Relaxed structures: W3MoO12

A uniaxial stress strained W3MoO12 along [100]. Positive strain is tensile. The atoms and the rest of the lattice relaxed, so that the only stress is the imposed one.

W3MoO12 (P4/mmm), -1% uniaxial strain along [100], relaxed in PBEsol (VASP):
{"group": "Pmmm", "cell": {"a": 3.807, "b": 7.531, "c": 7.613}, "sites": [["Mo", "1a", 0, 0, 0], ["O", "1b", 0.5, 0, 0], ["O", "1d", 0.5, 0, 0.5], ["O", "1f", 0.5, 0.5, 0], ["O", "1h", 0.5, 0.5, 0.5], ["O", "2m", 0, 0.249, 0], ["O", "2n", 0, 0.2502, 0.5], ["O", "2q", 0, 0, 0.2495], ["O", "2r", 0, 0.5, 0.2498], ["W", "1c", 0, 0, 0.5], ["W", "1e", 0, 0.5, 0], ["W", "1g", 0, 0.5, 0.5]]}

W3MoO12 (P4/mmm), -2% uniaxial strain along [100], relaxed in PBEsol (VASP):
{"group": "Pmmm", "cell": {"a": 3.809, "b": 7.455, "c": 7.619}, "sites": [["Mo", "1a", 0, 0, 0], ["O", "1b", 0.5, 0, 0], ["O", "1d", 0.5, 0, 0.5], ["O", "1f", 0.5, 0.5, 0], ["O", "1h", 0.5, 0.5, 0.5], ["O", "2m", 0, 0.2488, 0], ["O", "2n", 0, 0.2503, 0.5], ["O", "2q", 0, 0, 0.2497], ["O", "2r", 0, 0.5, 0.2497], ["W", "1c", 0, 0, 0.5], ["W", "1e", 0, 0.5, 0], ["W", "1g", 0, 0.5, 0.5]]}

W3MoO12 (P4/mmm), -3% uniaxial strain along [100], relaxed in PBEsol (VASP):
{"group": "Pmmm", "cell": {"a": 3.812, "b": 7.379, "c": 7.624}, "sites": [["Mo", "1a", 0, 0, 0], ["O", "1b", 0.5, 0, 0], ["O", "1d", 0.5, 0, 0.5], ["O", "1f", 0.5, 0.5, 0], ["O", "1h", 0.5, 0.5, 0.5], ["O", "2m", 0, 0.2486, 0], ["O", "2n", 0, 0.2503, 0.5], ["O", "2q", 0, 0, 0.2498], ["O", "2r", 0, 0.5, 0.2496], ["W", "1c", 0, 0, 0.5], ["W", "1e", 0, 0.5, 0], ["W", "1g", 0, 0.5, 0.5]]}

W3MoO12 (P4/mmm), -3% uniaxial strain along [100], other dimensions held, relaxed in PBEsol (VASP):
{"group": "Pmmm", "cell": {"a": 3.804, "b": 7.379, "c": 7.607}, "sites": [["Mo", "1a", 0, 0, 0], ["O", "1b", 0.5, 0, 0], ["O", "1d", 0.5, 0, 0.5], ["O", "1f", 0.5, 0.5, 0], ["O", "1h", 0.5, 0.5, 0.5], ["O", "2m", 0, 0.2487, 0], ["O", "2n", 0, 0.2503, 0.5], ["O", "2q", 0, 0, 0.2497], ["O", "2r", 0, 0.5, 0.2496], ["W", "1c", 0, 0, 0.5], ["W", "1e", 0, 0.5, 0], ["W", "1g", 0, 0.5, 0.5]]}
